Relaxed structures: ZrN

A uniaxial stress strained ZrN along [110]. Positive strain is tensile. The atoms and the rest of the lattice relaxed, so that the only stress is the imposed one.

ZrN (Fm-3m), relaxed in rev-vdW-DF2 (CP2K):
{"group": "Fm-3m", "cell": {"a": 4.596}, "sites": [["N", "4a", 0, 0, 0], ["Zr", "4b", 0, 0, 0.5]]}

ZrN (Fm-3m), -0.8% uniaxial strain along [110], relaxed in PBEsol (our DFT code):
{"group": "Immm", "cell": {"a": 3.193, "b": 3.232, "c": 4.556}, "sites": [["N", "2a", 0, 0, 0], ["Zr", "2c", 0, 0, 0.5]]}

ZrN (Fm-3m), -0.8% uniaxial strain along [110], relaxed in rev-vdW-DF2 (CP2K):
{"group": "Immm", "cell": {"a": 3.224, "b": 3.262, "c": 4.599}, "sites": [["N", "2a", 0, 0, 0], ["Zr", "2c", 0, 0, 0.5]]}

ZrN (Fm-3m), -1.6% uniaxial strain along [110], relaxed in PBEsol (our DFT code):
{"group": "Immm", "cell": {"a": 3.168, "b": 3.245, "c": 4.559}, "sites": [["N", "2a", 0, 0, 0], ["Zr", "2c", 0, 0, 0.5]]}

ZrN (Fm-3m), -1.6% uniaxial strain along [110], relaxed in rev-vdW-DF2 (CP2K):
{"group": "Immm", "cell": {"a": 3.198, "b": 3.275, "c": 4.603}, "sites": [["N", "2a", 0, 0, 0], ["Zr", "2c", 0, 0, 0.5]]}

ZrN (Fm-3m), -2.4% uniaxial strain along [110], relaxed in PBEsol (our DFT code):
{"group": "Immm", "cell": {"a": 3.142, "b": 3.258, "c": 4.562}, "sites": [["N", "2a", 0, 0, 0], ["Zr", "2c", 0, 0, 0.5]]}

ZrN (Fm-3m), -2.4% uniaxial strain along [110], relaxed in optB88-vdW (VASP):
{"group": "Immm", "cell": {"a": 3.172, "b": 3.289, "c": 4.608}, "sites": [["N", "2a", 0, 0, 0], ["Zr", "2c", 0, 0, 0.5]]}

ZrN (Fm-3m), -2.4% uniaxial strain along [110], relaxed in r2SCAN (VASP):
{"group": "Immm", "cell": {"a": 3.166, "b": 3.281, "c": 4.6}, "sites": [["N", "2a", 0, 0, 0], ["Zr", "2c", 0, 0, 0.5]]}

ZrN (Fm-3m), -2.4% uniaxial strain along [110], relaxed in rev-vdW-DF2 (CP2K):
{"group": "Immm", "cell": {"a": 3.172, "b": 3.287, "c": 4.606}, "sites": [["N", "2a", 0, 0, 0], ["Zr", "2c", 0, 0, 0.5]]}

ZrN (Fm-3m), -2.4% uniaxial strain along [110], other dimensions held, relaxed in PBEsol (our DFT code):
{"group": "Immm", "cell": {"a": 3.142, "b": 3.219, "c": 4.552}, "sites": [["N", "2a", 0, 0, 0], ["Zr", "2c", 0, 0, 0.5]]}

ZrN (Fm-3m), -2.4% uniaxial strain along [110], other dimensions held, relaxed in rev-vdW-DF2 (CP2K):
{"group": "Immm", "cell": {"a": 3.172, "b": 3.25, "c": 4.596}, "sites": [["N", "2a", 0, 0, 0], ["Zr", "2c", 0, 0, 0.5]]}
